Magnetic moments of Li5Ni9As7 (P-6)

The starting structure is Materials Project mp-1211146.

Method
VASP relaxed the atoms and the lattice in PBE, with PBE PAW potentials (Li_sv, Ni_pv, As), a 520 eV cutoff, Gaussian smearing of 0.1 eV and 3×3×7 k-points along the computed cell's own vectors. The spins are collinear and spin–orbit coupling is left out, so no moment has an orbital part. An atom's moment is the part within a sphere round it, so the atoms' moments needn't add up to the cell's.

Computing times, on virtual CPUs of a shared Intel Xeon server
Method | k-points | Work | Runs | Total CPU time
PBE (VASP) | 3×3×7 | 1 cell of 21 atoms, relaxed | 4 | 2 h
A total includes any relaxation, mostly from another method's geometry, and further runs for band edges, spin states, other properties or references, whose cells and meshes can differ.

The PBE formation energy is against the pure elements, each relaxed by the same method, and has no fitted corrections. In a test on known compounds, such values lay typically 0.05 eV per atom from measured enthalpies, and over 0.18 in one case of ten. It doesn't show whether the crystal is stable against other compounds.

Results
Net spin moment of the 21-atom cell: PBE gives 0.00 μB
Formation energy: PBE gives −0.479 eV/atom
Volume: PBE gives 13.74 Å³ per atom

In PBE the state given has no atom with a moment of 0.1 μB or more, and no gap or one of under 0.1 eV. Its spins started with sizes of 1.5 μB on Ni. The crystal was first relaxed from a start with parallel spins, and two other patterns of signs were then tried at that geometry. Both ended with much the same moments as the first. An order that wasn't tried may lie lower. The relaxation kept the symmetry of the atoms and their starting spins. Any distortions of under 0.02 Å were then averaged out.

Structure
The crystal is hexagonal, P-6 (No. 174), with a = 9.361 Å, c = 3.804 Å. These and the sites are of the conventional cell, and the computed one has 21 atoms.

Element | Site | Position | Spin moment in PBE (μB)
Li | 3j | 0.4521, 0.2204, 0 | 0.00
Li | 1d | 1/3, 2/3, 1/2 | 0.00
Li | 1a | 0, 0, 0 | 0.00
Ni | 3j | 0.2751, 0.3735, 0 | 0.00
Ni | 3k | 0.5473, 0.0429, 1/2 | 0.00
Ni | 3k | 0.0475, 0.2871, 1/2 | 0.00
As | 3k | 0.2427, 0.2044, 1/2 | 0.00
As | 1f | 2/3, 1/3, 1/2 | 0.00
As | 3j | 0.0844, 0.4637, 0 | 0.00